Relaxed structures: TiC

Superlattices of TiC and NbC were built with (001) interfaces. Each has n planes of Ti and then n of Nb, and n was varied. Each stands free: its atoms and lattice relaxed, so the two kinds of layer share one in-plane lattice. The two pure crystals are given unstrained, in the same structure.

TiNbC2 (P4/nmm), 2 + 2 superlattice, relaxed in PBE (VASP):
{"group": "P4/nmm", "origin": 2, "cell": {"a": 3.126, "c": 8.817}, "sites": [["C", "2c", 0.25, 0.25, 0.1221], ["C", "2c", 0.25, 0.25, 0.6289], ["Nb", "2c", 0.25, 0.25, 0.3671], ["Ti", "2c", 0.25, 0.25, 0.8805]]}
